Crystal record: BeHgMgS3 (Imm2)

BeHgMgS3 was built from BeHgZnS3 (Imm2; itself made from ZnS by substitution) by replacing Zn by Mg.

r2SCAN: meta-GGA DFT (VASP), gave the structure
HSE06: hybrid DFT (VASP), at the r2SCAN geometry
PBEsol: plane-wave DFT (VASP), relaxed for itself

Computing times, on virtual CPUs of a shared Intel Xeon server
Method | k-points | One run
r2SCAN (VASP) | 10×10×10 | 4 min on 4 CPUs
PBEsol (VASP) | 10×10×10 | 2.8 min on 1 CPU
rSCAN (VASP) | 10×10×10 | 4.8 min on 4 CPUs
MGGAC (VASP) | 10×10×10 | 3.4 min on 4 CPUs
HSE06 (VASP) | 10×10×10 | 38 min on 16 CPUs
One run is the wall time to compute the 6-atom cell from scratch, at fixed geometry with those k-points, plus any analysis of its bands, orbitals and charges, which differs between methods. HSE06 (VASP) takes its exact exchange from every second k-point along each axis.

Spin-orbit coupling is left out of the properties listed below, though the crystal holds Hg. The formation energy's elemental references include the S8 molecule. Optical values are for the mean permittivity over polarisations, from direct transitions, broadened by 0.1 eV or more, and lack excitons, local fields and phonons. They have a k-mesh of their own (16×16×16), which can leave them a few per cent off. For HSE06 they come from the transitions of r2SCAN, all moved by the difference between the direct gaps, which can jump by a few tenths of an eV where that gap changes its k-point or its bands. The onset of absorption is not the band gap. In tests on known crystals, it was typically 23% too low in PBEsol and 8% too low in r2SCAN, but 9% too high with the hybrid HSE06. In tests on transparent crystals, the index at 589 nm was typically 11% too high in PBEsol and 6% too high in r2SCAN, and 3 or 4% off with the hybrid HSE06.

data_BeHgMgS3
_symmetry_space_group_name_H-M 'Imm2'
_symmetry_Int_Tables_number 44
_cell_length_a 3.794
_cell_length_b 3.822
_cell_length_c 17.061
_cell_angle_alpha 90
_cell_angle_beta 90
_cell_angle_gamma 90
loop_
_atom_site_label
_atom_site_fract_x
_atom_site_fract_y
_atom_site_fract_z
Be1 0 0 0.9971
S1 0 0.5 0.2579
S2 0.5 0 0.4329
S3 0.5 0 0.0602
Mg1 0 0 0.3437
Hg1 0 0 0.6582

Band gap (eV): r2SCAN gives 1.98, HSE06 gives 2.58, PBEsol gives 1.53
Formation energy (eV/atom): r2SCAN gives −0.941, PBEsol gives −0.814
Volume per atom (Å³): r2SCAN gives 20.62, PBEsol gives 20.29
Onset of strong absorption (10 per μm), in eV: r2SCAN gives 2.96, HSE06 gives 3.51, PBEsol gives 2.61
Reflectance at 589 nm (%): r2SCAN gives 20.6, HSE06 gives 17.5, PBEsol gives 23.4

In r2SCAN the gap is direct; the valence edge is mainly S p; the conduction edge is mainly Hg s, S s and S p.

At 0 K, the machine-learned potential MACE-MPA-0 finds no imaginary vibration in a supercell of 24 atoms.